Al4BAs5 (I-4m2)

This crystal was modelled from Ga4BP5 (I-4m2; itself made from GaP by substitution) by replacing Ga by Al, then replacing P by As.

How was it computed?
VASP relaxed the cell in HSE06, with PBE PAW potentials (B, Al, As), a 520 eV cutoff, Gaussian smearing of 0.02 eV, 25% exact exchange screened at 0.2 1/Å, and energies, forces and stresses corrected to twice the k-points along each axis by r2SCAN's change. A copy was also relaxed with r2SCAN (VASP) and the machine-learned potential PET-OMAD-S.

Computing times, on virtual CPUs of a shared Intel Xeon server
Method | k-points | One run
HSE06 (VASP) | 4×4×4 | 6.1 min on 8 CPUs
r2SCAN (VASP) | 7×7×7 | 3.8 min on 1 CPU
mTASK (VASP) | 7×7×7 | 7.9 min on 1 CPU
r2SCANh (VASP) | 4×4×4 | 2.1 min on 16 CPUs
PET-OMAD-S | n/a | under 1 s on 1 CPU
One run is the wall time to compute the 10-atom cell from scratch, at fixed geometry with those k-points, plus any analysis of its bands, orbitals and charges, which differs between methods. Semilocal runs correct the energies, forces and stresses of HSE06 (VASP) for a coarse k-mesh, and a single run's time leaves them out.

The HSE06 k-mesh is coarse, which can put its gap about 0.05 eV off.

Where are the atoms?
The crystal is tetragonal (I-4m2). Its primitive cell in POSCAR format:
Al4BAs5
1.0
0 -3.8602 0
-3.8602 0 0
1.9301 -1.9301 -14.0219
B As Al
1 5 4
Direct
0 0 0
0.1452 0.3548 0.7095
0.54 0.96 0.9201
0.96 0.54 0.0799
0.3548 0.1452 0.2905
0.75 0.75 0.5
0.8024 0.1976 0.3952
0.1976 0.8024 0.6048
0.593 0.407 0.8141
0.407 0.593 0.1859

What does the calculation predict?
Property | HSE06 | r2SCAN | PET-OMAD-S
Band gap (eV) | 1.63 | 1.20 | n/a
Formation energy (eV/atom) | −0.402 | −0.396 | −0.231
Volume per atom (Å³) | 20.89 | 20.97 | 20.91
Bulk modulus (GPa) | n/a | n/a | 76

In HSE06 the gap is nearly direct; the valence edge is mainly As p; the conduction edge is mainly B p and As s.

What is known of its stability?
At 0 K, PET-OMAD-S finds no imaginary vibration in a supercell of 40 atoms.